Relaxed structures: BaSnF4

Sheets with different numbers of (001) layers were taken from layered BaSnF4, stacked as in the bulk. Indices refer to the conventional cell of the ordered crystal (P4/nmm). Each sheet stands free in vacuum, and its atoms and in-plane lattice relaxed.

A sheet of BaSnF4 (P4/nmm), 1 layer, relaxed in rev-vdW-DF2 (VASP):
12
Lattice="4.3766 0 0 0 4.3766 0 0 0 21.2226" pbc="T T F"
Sn 0 2.188 6.452
F 0 0 7.104
F 2.188 2.188 7.104
F 0 2.188 8.559
Ba 2.188 0 9.124
F 0 0 10.611
F 2.188 2.188 10.611
Ba 0 2.188 12.099
F 2.188 0 12.664
F 0 0 14.119
F 2.188 2.188 14.119
Sn 2.188 0 14.77

A sheet of BaSnF4 (P4/nmm), 2 layers, relaxed in rev-vdW-DF2 (VASP):
24
Lattice="4.3763 0 0 0 4.3763 0 0 0 32.0505" pbc="T T F"
Sn 0 2.188 6.36
F 0 0 7.012
F 2.188 2.188 7.012
F 0 2.188 8.467
Ba 2.188 0 9.032
F 0 0 10.52
F 2.188 2.188 10.52
Ba 0 2.188 12.009
F 2.188 0 12.569
F 0 0 14.022
F 2.188 2.188 14.022
Sn 2.188 0 14.675
Sn 0 2.188 17.376
F 0 0 18.029
F 2.188 2.188 18.029
F 0 2.188 19.482
Ba 2.188 0 20.042
F 0 0 21.531
F 2.188 2.188 21.531
Ba 0 2.188 23.018
F 2.188 0 23.584
F 0 0 25.038
F 2.188 2.188 25.038
Sn 2.188 0 25.691
